Relaxed structures: ZrRuTe

In ZrRuTe, every Te atom was replaced by S or Se. Each began in the structure of ZrRuTe, and the atoms and the lattice relaxed within its symmetry.

ZrRuTe (F-43m), relaxed in PBEsol (our DFT code):
{"group": "F-43m", "cell": {"a": 6.245}, "sites": [["Ru", "4c", 0.25, 0.25, 0.25], ["Te", "4b", 0, 0, 0.5], ["Zr", "4a", 0, 0, 0]]}

ZrRuTe (F-43m), relaxed in AM05 (Quantum ESPRESSO):
{"group": "F-43m", "cell": {"a": 6.251}, "sites": [["Ru", "4c", 0.25, 0.25, 0.25], ["Te", "4b", 0, 0, 0.5], ["Zr", "4a", 0, 0, 0]]}

ZrRuTe (F-43m), relaxed in SCAN+rVV10 (VASP):
{"group": "F-43m", "cell": {"a": 6.249}, "sites": [["Ru", "4c", 0.25, 0.25, 0.25], ["Te", "4b", 0, 0, 0.5], ["Zr", "4a", 0, 0, 0]]}

ZrRuTe (F-43m), relaxed in HSE06 (VASP):
{"group": "F-43m", "cell": {"a": 6.252}, "sites": [["Ru", "4c", 0.25, 0.25, 0.25], ["Te", "4b", 0, 0, 0.5], ["Zr", "4a", 0, 0, 0]]}

ZrRuS (F-43m), relaxed in PBEsol (our DFT code):
{"group": "F-43m", "cell": {"a": 5.895}, "sites": [["Ru", "4c", 0.25, 0.25, 0.25], ["S", "4b", 0, 0, 0.5], ["Zr", "4a", 0, 0, 0]]}

ZrRuS (F-43m), relaxed in AM05 (Quantum ESPRESSO):
{"group": "F-43m", "cell": {"a": 5.887}, "sites": [["Ru", "4c", 0.25, 0.25, 0.25], ["S", "4b", 0, 0, 0.5], ["Zr", "4a", 0, 0, 0]]}

ZrRuS (F-43m), relaxed in SCAN+rVV10 (VASP):
{"group": "F-43m", "cell": {"a": 5.926}, "sites": [["Ru", "4c", 0.25, 0.25, 0.25], ["S", "4b", 0, 0, 0.5], ["Zr", "4a", 0, 0, 0]]}

ZrRuS (F-43m), relaxed in HSE06 (VASP):
{"group": "F-43m", "cell": {"a": 5.906}, "sites": [["Ru", "4c", 0.25, 0.25, 0.25], ["S", "4b", 0, 0, 0.5], ["Zr", "4a", 0, 0, 0]]}

ZrRuSe (F-43m), relaxed in PBEsol (our DFT code):
{"group": "F-43m", "cell": {"a": 6.035}, "sites": [["Ru", "4c", 0.25, 0.25, 0.25], ["Se", "4b", 0, 0, 0.5], ["Zr", "4a", 0, 0, 0]]}

ZrRuSe (F-43m), relaxed in AM05 (Quantum ESPRESSO):
{"group": "F-43m", "cell": {"a": 6.029}, "sites": [["Ru", "4c", 0.25, 0.25, 0.25], ["Se", "4b", 0, 0, 0.5], ["Zr", "4a", 0, 0, 0]]}

ZrRuSe (F-43m), relaxed in SCAN+rVV10 (VASP):
{"group": "F-43m", "cell": {"a": 6.056}, "sites": [["Ru", "4c", 0.25, 0.25, 0.25], ["Se", "4b", 0, 0, 0.5], ["Zr", "4a", 0, 0, 0]]}

ZrRuSe (F-43m), relaxed in HSE06 (VASP):
{"group": "F-43m", "cell": {"a": 6.043}, "sites": [["Ru", "4c", 0.25, 0.25, 0.25], ["Se", "4b", 0, 0, 0.5], ["Zr", "4a", 0, 0, 0]]}

ZrRuSe (F-43m), held on the lattice of ZrRuTe, relaxed in r2SCAN (our DFT code):
{"group": "F-43m", "cell": {"a": 6.292}, "sites": [["Ru", "4c", 0.25, 0.25, 0.25], ["Se", "4b", 0, 0, 0.5], ["Zr", "4a", 0, 0, 0]]}

ZrRuSe (F-43m), held on the lattice of ZrRuTe, relaxed in PBEsol (our DFT code):
{"group": "F-43m", "cell": {"a": 6.245}, "sites": [["Ru", "4c", 0.25, 0.25, 0.25], ["Se", "4b", 0, 0, 0.5], ["Zr", "4a", 0, 0, 0]]}

ZrRuSe (F-43m), held on the lattice of ZrRuTe, relaxed in AM05 (Quantum ESPRESSO):
{"group": "F-43m", "cell": {"a": 6.251}, "sites": [["Ru", "4c", 0.25, 0.25, 0.25], ["Se", "4b", 0, 0, 0.5], ["Zr", "4a", 0, 0, 0]]}

ZrRuSe (F-43m), held on the lattice of ZrRuTe, relaxed in SCAN+rVV10 (VASP):
{"group": "F-43m", "cell": {"a": 6.249}, "sites": [["Ru", "4c", 0.25, 0.25, 0.25], ["Se", "4b", 0, 0, 0.5], ["Zr", "4a", 0, 0, 0]]}

ZrRuSe (F-43m), held on the lattice of ZrRuTe, relaxed in HSE06 (VASP):
{"group": "F-43m", "cell": {"a": 6.252}, "sites": [["Ru", "4c", 0.25, 0.25, 0.25], ["Se", "4b", 0, 0, 0.5], ["Zr", "4a", 0, 0, 0]]}
